Relaxed structures: Pd3Au2In2

In Pd3Au2In2, one Au atom in 8 was replaced by Co, Zn or Hg. All runs used one cell of 28 atoms, in which the atoms and the lattice relaxed.

Pd3Au2In2 (R-3m), relaxed in r2SCAN:
{"group": "R-3m", "cell": {"a": 4.56, "c": 20.372}, "sites": [["Au", "6c", 0, 0, 0.1365], ["In", "6c", 0, 0, 0.4096], ["Pd", "3a", 0, 0, 0], ["Pd", "6c", 0, 0, 0.2748]]}

Pd3Au2In2 (R-3m), relaxed in PBEsol:
{"group": "R-3m", "cell": {"a": 4.527, "c": 20.11}, "sites": [["Au", "6c", 0, 0, 0.1371], ["In", "6c", 0, 0, 0.4119], ["Pd", "3a", 0, 0, 0], ["Pd", "6c", 0, 0, 0.2763]]}

Co substituting for Au in Pd3Au2In2 (R-3m), 1 in 8, spin-polarized, relaxed in r2SCAN:
{"group": "R3m", "cell": {"a": 9.092, "c": 20.223}, "sites": [["Au", "3a", 0, 0, 0.8593], ["Au", "9b", 0.009, 0.5045, 0.1389], ["Au", "9b", 0.0168, 0.5084, 0.8628], ["Co", "3a", 0, 0, 0.1336], ["In", "3a", 0, 0, 0.4016], ["In", "3a", 0, 0, 0.5773], ["In", "9b", 0.005, 0.5025, 0.4151], ["In", "9b", 0.0072, 0.5036, 0.592], ["Pd", "3a", 0, 0, 0.0011], ["Pd", "3a", 0, 0, 0.2655], ["Pd", "3a", 0, 0, 0.7146], ["Pd", "9b", 0.0074, 0.5037, 0.7267], ["Pd", "9b", 0.0076, 0.5038, 0.2794], ["Pd", "9b", 0.0084, 0.5042, 0.0008]]}

Co substituting for Au in Pd3Au2In2 (R-3m), 1 in 8, spin-polarized, relaxed in PBEsol:
{"group": "R3m", "cell": {"a": 9.01, "c": 19.973}, "sites": [["Au", "3a", 0, 0, 0.8546], ["Au", "9b", 0.0159, 0.5079, 0.1408], ["Au", "9b", 0.0209, 0.5104, 0.8627], ["Co", "3a", 0, 0, 0.1285], ["In", "3a", 0, 0, 0.3998], ["In", "3a", 0, 0, 0.5714], ["In", "9b", 0.0084, 0.5042, 0.4199], ["In", "9b", 0.0106, 0.5053, 0.5911], ["Pd", "3a", 0, 0, 0.2632], ["Pd", "3a", 0, 0, 0.709], ["Pd", "3a", 0, 0, 0.9984], ["Pd", "9b", 0.0114, 0.5057, 0.2827], ["Pd", "9b", 0.0116, 0.5058, 0.0014], ["Pd", "9b", 0.0122, 0.5061, 0.7264]]}

Zn substituting for Au in Pd3Au2In2 (R-3m), 1 in 8, relaxed in r2SCAN:
{"group": "R3m", "cell": {"a": 9.08, "c": 20.395}, "sites": [["Au", "3a", 0, 0, 0.855], ["Au", "9b", 0.0156, 0.5078, 0.1404], ["Au", "9b", 0.0187, 0.5093, 0.8654], ["In", "3a", 0, 0, 0.3983], ["In", "3a", 0, 0, 0.5662], ["In", "9b", 0.0108, 0.5054, 0.5959], ["In", "9b", 0.0218, 0.5109, 0.4147], ["Pd", "3a", 0, 0, 0.2624], ["Pd", "3a", 0, 0, 0.6998], ["Pd", "3a", 0, 0, 0.9989], ["Pd", "9b", 0.0141, 0.507, 0.2801], ["Pd", "9b", 0.0163, 0.5081, 0.0023], ["Pd", "9b", 0.0177, 0.5088, 0.7308], ["Zn", "3a", 0, 0, 0.1311]]}

Zn substituting for Au in Pd3Au2In2 (R-3m), 1 in 8, relaxed in PBEsol:
{"group": "R3m", "cell": {"a": 9.017, "c": 20.151}, "sites": [["Au", "3a", 0, 0, 0.8526], ["Au", "9b", 0.0181, 0.5091, 0.1412], ["Au", "9b", 0.0195, 0.5098, 0.865], ["In", "3a", 0, 0, 0.399], ["In", "3a", 0, 0, 0.5656], ["In", "9b", 0.0123, 0.5061, 0.5939], ["In", "9b", 0.0221, 0.511, 0.4171], ["Pd", "3a", 0, 0, 0.2632], ["Pd", "3a", 0, 0, 0.7], ["Pd", "3a", 0, 0, 0.9974], ["Pd", "9b", 0.0149, 0.5075, 0.2816], ["Pd", "9b", 0.0156, 0.5078, 0.0024], ["Pd", "9b", 0.018, 0.509, 0.7294], ["Zn", "3a", 0, 0, 0.1303]]}

Hg substituting for Au in Pd3Au2In2 (R-3m), 1 in 8, relaxed in r2SCAN:
{"group": "R3m", "cell": {"a": 9.14, "c": 20.576}, "sites": [["Au", "3a", 0, 0, 0.8669], ["Au", "9b", 0.1689, 0.3379, 0.4678], ["Au", "9b", 0.1712, 0.3424, 0.197], ["Hg", "3a", 0, 0, 0.1423], ["In", "3a", 0, 0, 0.4144], ["In", "3a", 0, 0, 0.5984], ["In", "9b", 0.002, 0.501, 0.4019], ["In", "9b", 0.168, 0.336, 0.9256], ["Pd", "3a", 0, 0, 0.0039], ["Pd", "3a", 0, 0, 0.2794], ["Pd", "3a", 0, 0, 0.7316], ["Pd", "9b", 0.1679, 0.3358, 0.0599], ["Pd", "9b", 0.1682, 0.3364, 0.6031], ["Pd", "9b", 0.1686, 0.3371, 0.3325]]}

Hg substituting for Au in Pd3Au2In2 (R-3m), 1 in 8, relaxed in PBEsol:
{"group": "R3m", "cell": {"a": 9.065, "c": 20.302}, "sites": [["Au", "3a", 0, 0, 0.8685], ["Au", "9b", 0.1715, 0.343, 0.4678], ["Au", "9b", 0.1734, 0.3469, 0.1947], ["Hg", "3a", 0, 0, 0.1461], ["In", "3a", 0, 0, 0.4243], ["In", "3a", 0, 0, 0.5987], ["In", "9b", 0.1676, 0.3353, 0.7372], ["In", "9b", 0.1703, 0.3407, 0.9209], ["Pd", "3a", 0, 0, 0.006], ["Pd", "3a", 0, 0, 0.2882], ["Pd", "3a", 0, 0, 0.732], ["Pd", "9b", 0.1697, 0.3395, 0.6043], ["Pd", "9b", 0.1707, 0.3414, 0.3316], ["Pd", "9b", 0.1711, 0.3422, 0.0557]]}
